Computed properties of Mg3Zn2Sn (P4/mmm)

The starting structure is a calculated one from the Alexandria database (agm005778341).

Method
We optimised the atoms and lattice with plane-wave r2SCAN in our DFT code, keeping the symmetry. For comparison we relaxed it with PBEsol (our DFT code) and the machine-learned potential PET-MAD-S 1.6.

Computing times, on virtual CPUs of a shared AMD EPYC server
Method | k-points | One run
r2SCAN (our DFT code) | 11×11×3 | 27 s on 1 CPU
r2SCAN (VASP) | 11×11×3 | not given
PBEsol (our DFT code) | 11×11×3 | 21 s on 1 CPU
r2SCAN+SOC (our DFT code) | 11×11×3 | 45 s on 2 CPUs
HSE06 (our DFT code) | 10×10×3 | 36 s on 4 CPUs
PET-MAD-S 1.6 | n/a | under 1 s on 1 CPU
One run is the wall time to compute the 6-atom cell from scratch, at fixed geometry with those k-points, plus any analysis of its bands, orbitals and charges, which differs between methods.

The density of states is a broadened average over interpolated bands, and can be 20% or more from the value at the Fermi level itself.

Structure
data_Mg3Zn2Sn
_symmetry_space_group_name_H-M 'P4/mmm'
_symmetry_Int_Tables_number 123
_cell_length_a 3.282
_cell_length_b 3.282
_cell_length_c 10.853
_cell_angle_alpha 90
_cell_angle_beta 90
_cell_angle_gamma 90
loop_
_atom_site_label
_atom_site_fract_x
_atom_site_fract_y
_atom_site_fract_z
Mg1 0 0 0
Mg2 0 0 0.2949
Zn1 0.5 0.5 0.144
Sn1 0.5 0.5 0.5

Properties
Property | r2SCAN | PBEsol | PET-MAD-S 1.6
Formation energy (eV/atom) | −0.055 | −0.081 | −0.079
Volume per atom (Å³) | 19.49 | 19.35 | 19.41
Bulk modulus (GPa) | n/a | n/a | 48
Density of states at E_F (states/eV per atom) | 0.35 | 0.38 | n/a
Highest phonon at Γ (cm⁻¹) | n/a | 237 | 235

It has no band gap in r2SCAN. It has none in HSE06 either.

Stability
At 0 K, PET-MAD-S 1.6 finds it unstable, with imaginary vibration in a supercell of 24 atoms (down to 32i cm⁻¹).